Relaxed structures: AsP3

In AsP3, a fraction x of the As atoms was replaced by Sb. Every composition used one cell of 16 atoms with 4 of these sites, and the atoms and the lattice relaxed.

AsP3 (R3m), relaxed in rev-vdW-DF2 (VASP):
{"group": "R3m", "cell": {"a": 3.465, "c": 22.879}, "sites": [["As", "3a", 0, 0, 0.0175], ["P", "3a", 0, 0, 0.4505], ["P", "3a", 0, 0, 0.6273], ["P", "3a", 0, 0, 0.8346]]}

SbAsP6 (Pm), relaxed in rev-vdW-DF2 (VASP):
{"group": "Pm", "cell": {"a": 6.12, "b": 3.545, "c": 7.991, "beta": 104.62}, "sites": [["As", "1a", 0.4883, 0, 0.9583], ["P", "1a", 0.0476, 0, 0.637], ["P", "1a", 0.6626, 0, 0.497], ["P", "1a", 0.8658, 0, 0.1292], ["P", "1b", 0.1645, 0.5, 0.4889], ["P", "1b", 0.3871, 0.5, 0.1267], ["P", "1b", 0.5443, 0.5, 0.6445], ["Sb", "1b", 0.98, 0.5, 0.9389]]}

SbP3 (R3m), relaxed in rev-vdW-DF2 (VASP):
{"group": "R3m", "cell": {"a": 3.63, "c": 23.036}, "sites": [["P", "3a", 0, 0, 0.165], ["P", "3a", 0, 0, 0.3776], ["P", "3a", 0, 0, 0.5467], ["Sb", "3a", 0, 0, 0.9808]]}
